Relaxed structures: GeSiO4

The Si and Ge atoms of GeSiO4 were arranged in different patterns on the sites that they share. All patterns used one cell of 24 atoms with 8 of these sites, and the atoms and the lattice relaxed.

GeSiO4 (C2/m), relaxed in PBEsol (Quantum ESPRESSO):
{"group": "C2/m", "cell": {"a": 8.618, "b": 5.567, "c": 8.645, "beta": 90.19}, "sites": [["Ge", "4h", 0, 0.2499, 0.5], ["Ge", "4i", 0.2499, 0, 0.2427], ["O", "4i", 0.0931, 0.5, 0.9075], ["O", "4i", 0.0956, 0, 0.9069], ["O", "4i", 0.1, 0.5, 0.3979], ["O", "4i", 0.1, 0, 0.4009], ["O", "8j", 0.1498, 0.2613, 0.1466], ["O", "8j", 0.1557, 0.2377, 0.6607], ["Si", "4g", 0, 0.2507, 0], ["Si", "4i", 0.2498, 0.5, 0.2427]]}

GeSiO4 (P2/m), relaxed in PBEsol (Quantum ESPRESSO):
{"group": "P2/m", "cell": {"a": 4.314, "b": 2.783, "c": 4.315, "beta": 90.64}, "sites": [["Ge", "1h", 0.5, 0.5, 0.5], ["O", "2m", 0.2966, 0, 0.297], ["O", "2n", 0.1859, 0.5, 0.8145], ["Si", "1a", 0, 0, 0]]}
